Relaxed structures: Sc5Al2P7

Biaxial strain was applied to Sc5Al2P7 in the (010) plane. Positive strain is tensile. The atoms and the rest of the lattice relaxed, so that the only stress is the imposed one.

Sc5Al2P7 (C2/m), relaxed in vdW-DF-cx (SIESTA):
{"group": "C2/m", "cell": {"a": 11.724, "b": 5.236, "c": 8.238, "beta": 97.59}, "sites": [["Al", "4i", 0.2128, 0.5, 0.1441], ["P", "2b", 0, 0.5, 0], ["P", "4i", 0.076, 0, 0.715], ["P", "4i", 0.1458, 0.5, 0.4221], ["P", "4i", 0.2179, 0, 0.1316], ["Sc", "2a", 0, 0, 0], ["Sc", "4i", 0.0712, 0.5, 0.7117], ["Sc", "4i", 0.1413, 0, 0.4221]]}

Sc5Al2P7 (C2/m), -2% biaxial strain in the (010) plane, relaxed in r2SCAN (VASP):
{"group": "C2/m", "cell": {"a": 11.558, "b": 5.32, "c": 8.092, "beta": 97.44}, "sites": [["Al", "4i", 0.2125, 0.5, 0.1425], ["P", "2b", 0, 0.5, 0], ["P", "4i", 0.0782, 0, 0.7152], ["P", "4i", 0.1465, 0.5, 0.4183], ["P", "4i", 0.2182, 0, 0.1294], ["Sc", "2a", 0, 0, 0], ["Sc", "4i", 0.0721, 0.5, 0.7112], ["Sc", "4i", 0.141, 0, 0.4193]]}

Sc5Al2P7 (C2/m), -2% biaxial strain in the (010) plane, relaxed in PBEsol (VASP):
{"group": "C2/m", "cell": {"a": 11.436, "b": 5.251, "c": 8.026, "beta": 97.51}, "sites": [["Al", "4i", 0.2117, 0.5, 0.1428], ["P", "2b", 0, 0.5, 0], ["P", "4i", 0.0779, 0, 0.7154], ["P", "4i", 0.1466, 0.5, 0.4205], ["P", "4i", 0.2183, 0, 0.1307], ["Sc", "2a", 0, 0, 0], ["Sc", "4i", 0.0714, 0.5, 0.7103], ["Sc", "4i", 0.1407, 0, 0.4198]]}

Sc5Al2P7 (C2/m), -2% biaxial strain in the (010) plane, relaxed in vdW-DF-cx (SIESTA):
{"group": "C2/m", "cell": {"a": 11.49, "b": 5.274, "c": 8.072, "beta": 97.59}, "sites": [["Al", "4i", 0.2121, 0.5, 0.1438], ["P", "2b", 0, 0.5, 0], ["P", "4i", 0.0771, 0, 0.7152], ["P", "4i", 0.1461, 0.5, 0.4219], ["P", "4i", 0.218, 0, 0.1317], ["Sc", "2a", 0, 0, 0], ["Sc", "4i", 0.0713, 0.5, 0.7109], ["Sc", "4i", 0.1409, 0, 0.4205]]}

Sc5Al2P7 (C2/m), -1% biaxial strain in the (010) plane, relaxed in r2SCAN (VASP):
{"group": "C2/m", "cell": {"a": 11.676, "b": 5.296, "c": 8.175, "beta": 97.44}, "sites": [["Al", "4i", 0.213, 0.5, 0.1427], ["P", "2b", 0, 0.5, 0], ["P", "4i", 0.0776, 0, 0.715], ["P", "4i", 0.1464, 0.5, 0.4183], ["P", "4i", 0.2182, 0, 0.1293], ["Sc", "2a", 0, 0, 0], ["Sc", "4i", 0.0721, 0.5, 0.7118], ["Sc", "4i", 0.1413, 0, 0.4201]]}

Sc5Al2P7 (C2/m), -1% biaxial strain in the (010) plane, relaxed in PBEsol (VASP):
{"group": "C2/m", "cell": {"a": 11.553, "b": 5.231, "c": 8.108, "beta": 97.51}, "sites": [["Al", "4i", 0.2121, 0.5, 0.143], ["P", "2b", 0, 0.5, 0], ["P", "4i", 0.0774, 0, 0.7153], ["P", "4i", 0.1464, 0.5, 0.4205], ["P", "4i", 0.2183, 0, 0.1306], ["Sc", "2a", 0, 0, 0], ["Sc", "4i", 0.0713, 0.5, 0.7108], ["Sc", "4i", 0.141, 0, 0.4206]]}

Sc5Al2P7 (C2/m), -1% biaxial strain in the (010) plane, relaxed in vdW-DF-cx (SIESTA):
{"group": "C2/m", "cell": {"a": 11.607, "b": 5.254, "c": 8.155, "beta": 97.59}, "sites": [["Al", "4i", 0.2125, 0.5, 0.1439], ["P", "2b", 0, 0.5, 0], ["P", "4i", 0.0766, 0, 0.7151], ["P", "4i", 0.146, 0.5, 0.422], ["P", "4i", 0.2179, 0, 0.1316], ["Sc", "2a", 0, 0, 0], ["Sc", "4i", 0.0713, 0.5, 0.7112], ["Sc", "4i", 0.1411, 0, 0.4213]]}

Sc5Al2P7 (C2/m), +1% biaxial strain in the (010) plane, relaxed in r2SCAN (VASP):
{"group": "C2/m", "cell": {"a": 11.912, "b": 5.251, "c": 8.34, "beta": 97.44}, "sites": [["Al", "4i", 0.2142, 0.5, 0.143], ["P", "2b", 0, 0.5, 0], ["P", "4i", 0.0764, 0, 0.7147], ["P", "4i", 0.1462, 0.5, 0.4183], ["P", "4i", 0.2183, 0, 0.1291], ["Sc", "2a", 0, 0, 0], ["Sc", "4i", 0.0717, 0.5, 0.7131], ["Sc", "4i", 0.1419, 0, 0.4219]]}

Sc5Al2P7 (C2/m), +1% biaxial strain in the (010) plane, relaxed in PBEsol (VASP):
{"group": "C2/m", "cell": {"a": 11.786, "b": 5.191, "c": 8.272, "beta": 97.51}, "sites": [["Al", "4i", 0.213, 0.5, 0.1433], ["P", "2b", 0, 0.5, 0], ["P", "4i", 0.0761, 0, 0.715], ["P", "4i", 0.1461, 0.5, 0.4206], ["P", "4i", 0.2184, 0, 0.1304], ["Sc", "2a", 0, 0, 0], ["Sc", "4i", 0.071, 0.5, 0.7118], ["Sc", "4i", 0.1416, 0, 0.4225]]}

Sc5Al2P7 (C2/m), +1% biaxial strain in the (010) plane, relaxed in vdW-DF-cx (SIESTA):
{"group": "C2/m", "cell": {"a": 11.842, "b": 5.218, "c": 8.32, "beta": 97.59}, "sites": [["Al", "4i", 0.2132, 0.5, 0.1443], ["P", "2b", 0, 0.5, 0], ["P", "4i", 0.0754, 0, 0.7149], ["P", "4i", 0.1457, 0.5, 0.4222], ["P", "4i", 0.2179, 0, 0.1315], ["Sc", "2a", 0, 0, 0], ["Sc", "4i", 0.0711, 0.5, 0.7122], ["Sc", "4i", 0.1416, 0, 0.4229]]}

Sc5Al2P7 (C2/m), +2% biaxial strain in the (010) plane, relaxed in r2SCAN (VASP):
{"group": "C2/m", "cell": {"a": 12.03, "b": 5.229, "c": 8.423, "beta": 97.44}, "sites": [["Al", "4i", 0.2149, 0.5, 0.1431], ["P", "2b", 0, 0.5, 0], ["P", "4i", 0.0757, 0, 0.7145], ["P", "4i", 0.1461, 0.5, 0.4184], ["P", "4i", 0.2184, 0, 0.1289], ["Sc", "2a", 0, 0, 0], ["Sc", "4i", 0.0715, 0.5, 0.7138], ["Sc", "4i", 0.1422, 0, 0.4231]]}

Sc5Al2P7 (C2/m), +2% biaxial strain in the (010) plane, relaxed in PBEsol (VASP):
{"group": "C2/m", "cell": {"a": 11.903, "b": 5.173, "c": 8.354, "beta": 97.51}, "sites": [["Al", "4i", 0.2135, 0.5, 0.1434], ["P", "2b", 0, 0.5, 0], ["P", "4i", 0.0754, 0, 0.7148], ["P", "4i", 0.146, 0.5, 0.4207], ["P", "4i", 0.2185, 0, 0.1302], ["Sc", "2a", 0, 0, 0], ["Sc", "4i", 0.0707, 0.5, 0.7124], ["Sc", "4i", 0.1418, 0, 0.4237]]}

Sc5Al2P7 (C2/m), +2% biaxial strain in the (010) plane, relaxed in vdW-DF-cx (SIESTA):
{"group": "C2/m", "cell": {"a": 11.959, "b": 5.201, "c": 8.402, "beta": 97.59}, "sites": [["Al", "4i", 0.2136, 0.5, 0.1445], ["P", "2b", 0, 0.5, 0], ["P", "4i", 0.0748, 0, 0.7147], ["P", "4i", 0.1456, 0.5, 0.4223], ["P", "4i", 0.218, 0, 0.1314], ["Sc", "2a", 0, 0, 0], ["Sc", "4i", 0.0709, 0.5, 0.7127], ["Sc", "4i", 0.1418, 0, 0.4238]]}

Sc5Al2P7 (C2/m), +2% biaxial strain in the (010) plane, other dimensions held, relaxed in r2SCAN (VASP):
{"group": "C2/m", "cell": {"a": 12.03, "b": 5.274, "c": 8.423, "beta": 97.44}, "sites": [["Al", "4i", 0.2151, 0.5, 0.143], ["P", "2b", 0, 0.5, 0], ["P", "4i", 0.0758, 0, 0.7145], ["P", "4i", 0.1462, 0.5, 0.4182], ["P", "4i", 0.2184, 0, 0.129], ["Sc", "2a", 0, 0, 0], ["Sc", "4i", 0.0715, 0.5, 0.7139], ["Sc", "4i", 0.1421, 0, 0.4229]]}

Sc5Al2P7 (C2/m), +2% biaxial strain in the (010) plane, other dimensions held, relaxed in PBEsol (VASP):
{"group": "C2/m", "cell": {"a": 11.903, "b": 5.211, "c": 8.354, "beta": 97.51}, "sites": [["Al", "4i", 0.2136, 0.5, 0.1432], ["P", "2b", 0, 0.5, 0], ["P", "4i", 0.0755, 0, 0.7148], ["P", "4i", 0.146, 0.5, 0.4205], ["P", "4i", 0.2184, 0, 0.1303], ["Sc", "2a", 0, 0, 0], ["Sc", "4i", 0.0708, 0.5, 0.7124], ["Sc", "4i", 0.1417, 0, 0.4235]]}

Sc5Al2P7 (C2/m), +2% biaxial strain in the (010) plane, other dimensions held, relaxed in vdW-DF-cx (SIESTA):
{"group": "C2/m", "cell": {"a": 11.959, "b": 5.236, "c": 8.402, "beta": 97.59}, "sites": [["Al", "4i", 0.2137, 0.5, 0.1443], ["P", "2b", 0, 0.5, 0], ["P", "4i", 0.0749, 0, 0.7147], ["P", "4i", 0.1456, 0.5, 0.4222], ["P", "4i", 0.2179, 0, 0.1315], ["Sc", "2a", 0, 0, 0], ["Sc", "4i", 0.0709, 0.5, 0.7127], ["Sc", "4i", 0.1418, 0, 0.4238]]}
